Relaxed structures: WMoN2

In WMoN2, a fraction x of the Mo atoms was replaced by Al. Every composition used one cell of 12 atoms with 3 of these sites, and the atoms and the lattice relaxed.

WMoN2 (Cm), unstable to distortion according to a learned potential, relaxed in PBE:
{"group": "Cm", "cell": {"a": 12.501, "b": 2.854, "c": 7.58, "beta": 115.96}, "sites": [["Mo", "2a", 0, 0.5, 0.4991], ["Mo", "2a", 0.3341, 0.5, 0.1672], ["Mo", "2a", 0.4991, 0.5, 0.0004], ["N", "2a", 0.028, 0.5, 0.8049], ["N", "2a", 0.1406, 0, 0.5286], ["N", "2a", 0.1941, 0, 0.1386], ["N", "2a", 0.3034, 0.5, 0.8585], ["N", "2a", 0.3602, 0.5, 0.4732], ["N", "2a", 0.4736, 0, 0.1959], ["W", "2a", 0.1661, 0, 0.834], ["W", "2a", 0.1661, 0.5, 0.3318], ["W", "2a", 0.3347, 0, 0.6678]]}

W3Al2MoN6 (Cm), relaxed in PBE:
{"group": "Cm", "cell": {"a": 11.881, "b": 2.864, "c": 7.509, "beta": 112.13}, "sites": [["Al", "2a", 0.4983, 0, 0.4911], ["Al", "2a", 0.4994, 0.5, 0.0033], ["Mo", "2a", 0.3253, 0.5, 0.1439], ["N", "2a", 0.0235, 0.5, 0.8156], ["N", "2a", 0.1258, 0, 0.5412], ["N", "2a", 0.1825, 0, 0.1444], ["N", "2a", 0.3154, 0.5, 0.8531], ["N", "2a", 0.3755, 0.5, 0.4615], ["N", "2a", 0.4783, 0, 0.1883], ["W", "2a", 0.174, 0, 0.8571], ["W", "2a", 0.1756, 0.5, 0.3578], ["W", "2a", 0.3265, 0, 0.6427]]}
